Relaxed structures: NaNCO

Biaxial strain was applied to NaNCO in the (0001) plane. Positive strain is tensile. The atoms and the rest of the lattice relaxed, so that the only stress is the imposed one.

NaNCO (R3m), -2.4% biaxial strain in the (0001) plane, relaxed in PBEsol (VASP):
{"group": "R3m", "cell": {"a": 3.521, "c": 15.269}, "sites": [["C", "3a", 0, 0, 0.001], ["N", "3a", 0, 0, 0.923], ["Na", "3a", 0, 0, 0.5046], ["O", "3a", 0, 0, 0.0814]]}

NaNCO (R3m), -2.4% biaxial strain in the (0001) plane, relaxed in LDA (SIESTA):
{"group": "R3m", "cell": {"a": 3.372, "c": 15.164}, "sites": [["C", "3a", 0, 0, 0.9983], ["N", "3a", 0, 0, 0.078], ["Na", "3a", 0, 0, 0.4968], ["O", "3a", 0, 0, 0.9169]]}

NaNCO (R3m), -1.2% biaxial strain in the (0001) plane, relaxed in PBEsol (VASP):
{"group": "R3m", "cell": {"a": 3.564, "c": 15.186}, "sites": [["C", "3a", 0, 0, 0.0009], ["N", "3a", 0, 0, 0.9224], ["Na", "3a", 0, 0, 0.505], ["O", "3a", 0, 0, 0.0817]]}

NaNCO (R3m), -1.2% biaxial strain in the (0001) plane, relaxed in LDA (SIESTA):
{"group": "R3m", "cell": {"a": 3.413, "c": 15.064}, "sites": [["C", "3a", 0, 0, 0.0016], ["N", "3a", 0, 0, 0.9213], ["Na", "3a", 0, 0, 0.5034], ["O", "3a", 0, 0, 0.0836]]}

NaNCO (R3m), +1.2% biaxial strain in the (0001) plane, relaxed in PBEsol (VASP):
{"group": "R3m", "cell": {"a": 3.651, "c": 15.023}, "sites": [["C", "3a", 0, 0, 0.0007], ["N", "3a", 0, 0, 0.9213], ["Na", "3a", 0, 0, 0.5056], ["O", "3a", 0, 0, 0.0824]]}

NaNCO (R3m), +1.2% biaxial strain in the (0001) plane, relaxed in LDA (SIESTA):
{"group": "R3m", "cell": {"a": 3.496, "c": 14.872}, "sites": [["C", "3a", 0, 0, 0.0015], ["N", "3a", 0, 0, 0.9201], ["Na", "3a", 0, 0, 0.5038], ["O", "3a", 0, 0, 0.0846]]}

NaNCO (R3m), +2.4% biaxial strain in the (0001) plane, relaxed in PBEsol (VASP):
{"group": "R3m", "cell": {"a": 3.694, "c": 14.941}, "sites": [["C", "3a", 0, 0, 0.0006], ["N", "3a", 0, 0, 0.9207], ["Na", "3a", 0, 0, 0.5059], ["O", "3a", 0, 0, 0.0828]]}

NaNCO (R3m), +2.4% biaxial strain in the (0001) plane, relaxed in LDA (SIESTA):
{"group": "R3m", "cell": {"a": 3.538, "c": 14.771}, "sites": [["C", "3a", 0, 0, 0.0015], ["N", "3a", 0, 0, 0.9194], ["Na", "3a", 0, 0, 0.5039], ["O", "3a", 0, 0, 0.0851]]}

NaNCO (R3m), +2.4% biaxial strain in the (0001) plane, other dimensions held, relaxed in PBEsol (VASP):
{"group": "R3m", "cell": {"a": 3.694, "c": 15.103}, "sites": [["C", "3a", 0, 0, 0.0005], ["N", "3a", 0, 0, 0.9214], ["Na", "3a", 0, 0, 0.5063], ["O", "3a", 0, 0, 0.0818]]}

NaNCO (R3m), +2.4% biaxial strain in the (0001) plane, other dimensions held, relaxed in LDA (SIESTA):
{"group": "R3m", "cell": {"a": 3.538, "c": 14.971}, "sites": [["C", "3a", 0, 0, 0.0014], ["N", "3a", 0, 0, 0.9204], ["Na", "3a", 0, 0, 0.5043], ["O", "3a", 0, 0, 0.084]]}
